Crystal record: TaSi3C4 (Pm)

This crystal was derived from GeSi3C4 (Pm; itself made from C by substitution) by replacing Ge by Ta.

PBEsol: plane-wave DFT (VASP), gave the structure

Computing times, on virtual CPUs of a shared server
Method | k-points | One run
PBEsol (VASP) | 6×14×6 | 4.4 min on 1 CPU
One run is the wall time to compute the 8-atom cell from scratch, at fixed geometry with those k-points, plus any analysis of its bands, orbitals and charges, which differs between methods.

An atom moved by 1.8 Å as the cell relaxed, so its bonds may not be those that it was built with. The cell's proportions changed by 41% as it relaxed. A machine-learned potential finds that this structure, once disturbed, distorts and gains at least 72 meV per atom. The density of states is a broadened average over interpolated bands, and can be 20% or more from the value at the Fermi level itself. The formation energy's elemental references include diamond-cubic C.

data_TaSi3C4
_symmetry_space_group_name_H-M 'Pm'
_symmetry_Int_Tables_number 6
_cell_length_a 6.477
_cell_length_b 2.786
_cell_length_c 7.528
_cell_angle_alpha 90
_cell_angle_beta 113.26
_cell_angle_gamma 90
loop_
_atom_site_label
_atom_site_fract_x
_atom_site_fract_y
_atom_site_fract_z
C1 0.1511 0 0.0752
C2 0.8598 0 0.6863
C3 0.3534 0 0.2489
C4 0.4422 0.5 0.3308
Si1 0.1704 0 0.8249
Si2 0.4739 0.5 0.8245
Si3 0.6592 0.5 0.5763
Ta1 0.89 0.5 0.933

In PBEsol it is unstable against its elements.

Formation energy (eV/atom): PBEsol gives 0.615
Volume per atom (Å³): PBEsol gives 15.60
Density of states at E_F (states/eV per atom): PBEsol gives 0.23

It has no band gap in PBEsol, and the states at the Fermi level are mainly Ta d and Si p. The tight-binding model GFN1-xTB has no result, as it relaxes the crystal to another structure. The machine-learned potential MACE-MPA-0 has no result, as it relaxes the parent to another structure.